Rb6Au4BrCl (I4/mmm)

Rb6Au4BrCl was derived from Cs3Au2Br (P4/mmm) by replacing 50% of the Br by Cl in an ordered pattern, then replacing Cs by Rb.

r2SCAN: meta-GGA DFT (our DFT code), gave the structure
G0W0@r2SCAN: many-body GW (VASP), at the r2SCAN geometry
PBEsol: plane-wave DFT (our DFT code), relaxed for itself

Computing times, on virtual CPUs of a shared AMD EPYC server
Method | k-points | One run
r2SCAN (our DFT code) | 4×4×4 | 62 s on 1 CPU
PBEsol (our DFT code) | 4×4×4 | 31 s on 1 CPU
r2SCAN+SOC (our DFT code) | 4×4×4 | 2 min on 2 CPUs
DD-RSH-CAM (VASP) | 2×2×2 | not given
HSE06 (our DFT code) | 3×3×3 | 69 s on 2 CPUs
G0W0@r2SCAN (VASP) | 2×2×2 | not given
evGW@r2SCAN (VASP) | 2×2×2 | not given
One run is the wall time to compute the 12-atom cell from scratch, at fixed geometry with those k-points, plus any analysis of its bands, orbitals and charges, which differs between methods. One run of DD-RSH-CAM (VASP) leaves out the run for its permittivity. Semilocal runs correct the energies, forces and stresses of HSE06 (our DFT code) for a coarse k-mesh, and a single run's time leaves them out.

The G0W0@r2SCAN gap is rough, as its basis and k-mesh aren't fully converged. The formation energy's elemental references include the Br2 molecule.

{"space_group": "I4/mmm (No. 139)", "abc_angstrom": [5.745, 5.745, 24.707], "angles": [90, 90, 90], "sites": [["Cl", "2b", 0, 0, 0.5], ["Br", "2a", 0, 0, 0], ["Rb", "4d", 0, 0.5, 0.25], ["Rb", "8g", 0, 0.5, 0.0804], ["Au", "4e", 0, 0, 0.3329], ["Au", "4e", 0, 0, 0.1671]]}

Property | r2SCAN | G0W0@r2SCAN | PBEsol
Band gap (eV) | 1.25 | 2.26 | 0.79
Formation energy (eV/atom) | −0.909 | n/a | −0.695
Volume per atom (Å³) | 33.98 | n/a | 32.40
Mean static permittivity | 8.1 | n/a | n/a
Bulk modulus (GPa) | n/a | n/a | 17
Harmonic-mean electron mass (m_e) | 0.352 | n/a | 0.312

In r2SCAN the gap is indirect; the valence edge is mainly Au s. evGW@r2SCAN tends to overestimate gaps. The self-consistent evGW@r2SCAN in the program VASP gives a band gap of 2.54 eV. BEEF-vdW in the program VASP disagrees on the volume per atom, giving 38.31 Å³. PBEsol+D3(BJ) in the program VASP disagrees on the volume per atom, giving 29.72 Å³.

At 0 K, r2SCAN finds no imaginary vibration at the zone centre.